Crystal record: Mo2Co3Pt3 (Pmmm)

This crystal was modelled from Fe2Co3Ni3 (Pmmm; itself made from Ni3Fe by substitution) by replacing Fe by Mo, then replacing Ni by Pt.

Method
We optimised the atoms and lattice with plane-wave PBEsol in our DFT code, keeping the symmetry. We then ran r2SCAN (our DFT code) and RPBE (VASP) on the result. For comparison we relaxed it with the machine-learned potential MACE-MPA-0.

Computing times, on virtual CPUs of a shared Intel Xeon (Granite Rapids) server
Method | k-points | One run
PBEsol (our DFT code) | 10×10×5 | 1.7 min on 8 CPUs
RPBE (VASP) | 10×10×5 | not given
r2SCAN (our DFT code) | 10×10×5 | 2.6 min on 4 CPUs
MACE-MPA-0 | n/a | under 1 s on 1 CPU
One run is the wall time to compute the 8-atom cell from scratch, at fixed geometry with those k-points, plus any analysis of its bands, orbitals and charges, which differs between methods.

The density of states is a broadened average over interpolated bands, and can be 20% or more from the value at the Fermi level itself. Bulk Mo2Co3Pt3 was computed with parallel spins. At its relaxed geometry under PBEsol, the lower of two antiparallel starts ends within 15 meV per magnetic atom, so the true order is left open.

Properties
Property | Method and value
Formation energy (eV/atom) | PBEsol gives −0.078, MACE-MPA-0 gives −0.059
Spin moment per atom (μB) | PBEsol gives 0.20, r2SCAN gives 0.61, RPBE gives 0.28
Volume per atom (Å³) | PBEsol gives 13.18, MACE-MPA-0 gives 13.76
Bulk modulus (GPa) | MACE-MPA-0 gives 252
Density of states at E_F (states/eV per atom) | PBEsol gives 1.27, r2SCAN gives 0.99, RPBE gives 1.21

It has no band gap in PBEsol, and the states at the Fermi level are mainly Mo d and Co d. The force field EAM has no result, as it relaxes the parent to another structure.

Stability
At 0 K, MACE-MPA-0 finds no imaginary vibration in a supercell of 32 atoms.

Structure
data_Mo2Co3Pt3
_symmetry_space_group_name_H-M 'Pmmm'
_symmetry_Int_Tables_number 47
_cell_length_a 3.659
_cell_length_b 3.818
_cell_length_c 7.55
_cell_angle_alpha 90
_cell_angle_beta 90
_cell_angle_gamma 90
loop_
_atom_site_label
_atom_site_fract_x
_atom_site_fract_y
_atom_site_fract_z
Mo1 0 0 0
Mo2 0 0 0.5
Co1 0.5 0 0.2407
Co2 0.5 0.5 0
Pt1 0 0.5 0.2401
Pt2 0.5 0.5 0.5